Relaxed structures: Pt5NiGeSi2

One point defect at a time was put into Pt5NiGeSi2: Pt vacancy (11-fold site); Ge-on-Pt antisite (4-fold site). The perfect cell has 27 atoms. Its lattice was held, and the atoms relaxed.

Pt5NiGeSi2 (Cm), relaxed in PBEsol:
{"group": "Cm", "cell": {"a": 6.475, "b": 11.503, "c": 3.452, "beta": 90.0}, "sites": [["Ge", "2a", 0.4957, 0.5, 0.5001], ["Ni", "2a", 0.1202, 0.5, 0.5001], ["Pt", "2a", 0.3037, 0, 0.9999], ["Pt", "4b", 0.1977, 0.1893, 0.5001], ["Pt", "4b", 0.3479, 0.3623, 0.0001], ["Si", "4b", 0.4946, 0.1719, 0.9997]]}

Pt5NiGeSi2 (started in Cm), relaxed in r2SCAN:
{"group": "Amm2", "cell": {"a": 3.562, "b": 11.504, "c": 6.382}, "sites": [["Ge", "2a", 0, 0, 0.9937], ["Ni", "2a", 0, 0, 0.6163], ["Pt", "2b", 0.5, 0, 0.2984], ["Pt", "4d", 0, 0.1888, 0.2064], ["Pt", "4e", 0.5, 0.1363, 0.848], ["Si", "4e", 0.5, 0.1724, 0.4914]]}

A neutral Pt vacancy (11-fold site) in Pt5NiGeSi2 (Cm), 27-atom cell, relaxed in PBEsol:
26
Lattice="3.4524 0 -6.4749 -3.4524 5.7513 -3.2374 3.4524 5.7513 3.2374" pbc="T T T"
Ni 1.774 5.176 -7.044
Pt 3.435 1.555 -5.496
Pt 3.459 9.946 -5.491
Pt -0.044 5.817 -5.173
Pt 3.598 5.838 -5.18
Pt 1.754 3.644 -4.688
Pt 1.788 7.936 -4.622
Pt 5.157 3.503 -4.429
Si 0.076 1.96 -3.258
Ge 1.756 5.774 -3.279
Si 3.289 2.018 -3.214
Ge 5.168 5.819 -3.225
Si -0.014 9.569 -3.163
Si 3.305 9.579 -3.198
Ge -1.727 5.73 -3.132
Pt 0.029 4.154 -2.302
Pt -0.006 7.344 -2.327
Pt 3.476 7.362 -2.334
Pt 3.426 4.172 -2.218
Pt 1.636 2.191 -1.245
Pt 1.728 9.258 -1.178
Ni 5.131 5.807 -0.751
Ni 1.721 5.853 -0.817
Si 0.171 3.811 0.04
Si 0.065 7.755 -0.016
Pt 3.362 5.785 1.318
